Tetragonal Cr3MnGaSn from first principles

Cr3MnGaSn was built from Cr3MnGaAl (P4mm; itself made from Cr3MnAl2 by substitution) by replacing Al by Sn.

PBEsol: plane-wave DFT (VASP), gave the structure
PET-OMat-S: machine-learned potential, relaxed for itself
r2SCAN: meta-GGA DFT (VASP), relaxed for itself
PBE: plane-wave DFT (GPAW), relaxed for itself

Computing times, on virtual CPUs of a shared server
Method | k-points | One run
PBEsol (VASP) | 12×12×4 | not given
PBE (GPAW) | 12×12×4 | 3.2 min on 4 CPUs
r2SCAN (VASP) | 12×12×4 | not given
PET-OMat-S | n/a | under 1 s on 1 CPU
One run is the wall time to compute the 6-atom cell from scratch, at fixed geometry with those k-points, plus any analysis of its bands, orbitals and charges, which differs between methods.

The density of states is a broadened average over interpolated bands, and can be 20% or more from the value at the Fermi level itself. The properties listed below are for a state with no moment on Cr or Mn. The formation energy's elemental references include antiferromagnetic fcc Mn.

The crystal is tetragonal (P4mm). Its primitive cell in extended XYZ format, in Å:
6
Lattice="2.9633 0 0 0 2.9633 0 0 0 8.7617" pbc="T T T"
Sn 1.482 1.482 4.383
Cr 0 0 6.139
Cr 0 0 2.645
Cr 1.482 1.482 7.287
Mn 1.482 1.482 1.439
Ga 0 0 0.011

Formation energy (eV/atom): PBEsol gives 0.086, PET-OMat-S gives 0.132, r2SCAN gives 0.346, PBE gives 0.140
Volume per atom (Å³): PBEsol gives 12.82, PET-OMat-S gives 13.29, r2SCAN gives 12.97, PBE gives 13.36
Bulk modulus (GPa): PET-OMat-S gives 151
Density of states at E_F (states/eV per atom): PBEsol gives 0.86, r2SCAN gives 0.79, PBE gives 0.89

It has no band gap in PBEsol, and the states at the Fermi level are mainly Cr d and Mn d.

At 0 K, PET-OMat-S finds no imaginary vibration in a supercell of 24 atoms. In PBEsol it is unstable against its elements.